Computed properties of VAgGa2 (P4/mmm)

VAgGa2 was modelled from VAgAl2 (P4/mmm) by replacing Al by Ga.

How was it computed?
The geometry is from r2SCAN (our DFT code, 500 eV cutoff) under symmetry constraints. Values from the hybrid HSE06 (our DFT code) follow a separate relaxation.

Computing times, on virtual CPUs of a shared AMD EPYC server
Method | k-points | One run
r2SCAN (our DFT code) | 13×13×5 | 27 s on 1 CPU
r2SCAN+D3(BJ)-ATM (our DFT code) | 13×13×5 | 16 s on 1 CPU
rMS-RPBEl (VASP) | 13×13×5 | not given
HSE06 (our DFT code) | 11×11×4 | 50 s on 2 CPUs
HISS+SOC (our DFT code) | 11×11×4 | 2.5 min on 8 CPUs
PBEsol+DMFT (w2dynamics) | 22×22×8 | not given
One run is the wall time to compute the 4-atom cell from scratch, at fixed geometry with those k-points, plus any analysis of its bands, orbitals and charges, which differs between methods. DMFT's k-points and times are for primitive cells, which can have fewer atoms, and one run covers its bands and all the iterations of its loop.

A machine-learned potential finds that this structure, once disturbed, distorts and gains at least 33 meV per atom. The plasma energy is the unscreened one, from the bands' slopes on the Fermi surface, which was sampled on a fine grid of its own, and not on the k-mesh. It is not the plasmon's energy, which is shifted by transitions between bands. Among metals that have been measured, Drude fits to optical data mostly come within 10% of such values for simple and noble metals. They are up to about 40% lower for transition metals and their compounds, and lower still for strongly correlated ones. The mean over directions is a root mean square. The product ρλ of resistivity and mean free path follows from the Fermi surface alone, which was sampled on a fine grid of its own, and not on the k-mesh. It assumes one mean free path λ for all electrons, and gives neither ρ nor λ by itself. The smaller it is, the less resistivity a thin film's or wire's surfaces add. As a guide to real films it is rough: among metals that have been measured, fits to resistivity against thickness match it for some, and are larger for most, at times tenfold. The mean over directions is a harmonic one. HSE06 tends to make a metal's bands too wide and its moments too large, so a GGA is often nearer to measurement.

Where are the atoms?
data_VAgGa2
_symmetry_space_group_name_H-M 'P4/mmm'
_symmetry_Int_Tables_number 123
_cell_length_a 2.722
_cell_length_b 2.722
_cell_length_c 8.14
_cell_angle_alpha 90
_cell_angle_beta 90
_cell_angle_gamma 90
loop_
_atom_site_label
_atom_site_fract_x
_atom_site_fract_y
_atom_site_fract_z
Ga1 0.5 0.5 0.2299
V1 0 0 0
Ag1 0 0 0.5

What is known of its stability?
At 0 K, PBEsol in our DFT code finds no imaginary vibration at the zone centre, though the machine-learned potential PET-OMAD-S finds it unstable, with imaginary vibration in a supercell of 64 atoms (down to 43i cm⁻¹).

What does the calculation predict?
Property | Method and value
Formation energy (eV/atom) | r2SCAN gives −0.084, HSE06 gives −0.137
Volume per atom (Å³) | r2SCAN gives 15.08, HSE06 gives 15.17
Drude plasma energy (mean over directions), in eV | r2SCAN gives 4.00
Resistivity times mean free path, ρλ (mean over directions), in 10⁻¹⁶ Ω m² | r2SCAN gives 15.9

It has no band gap in r2SCAN, and the states at the Fermi level are mainly V d. It has none in HSE06 or HISS+SOC either. Dynamical mean-field theory (PBEsol+DMFT in w2dynamics; U = 4.9 eV and J = 0.64 eV on V d) describes the paramagnet at 600 K. Such results depend on U and J. The paramagnet is a Fermi liquid. It has a mass enhancement of 1.3 and no large unscreened d moment.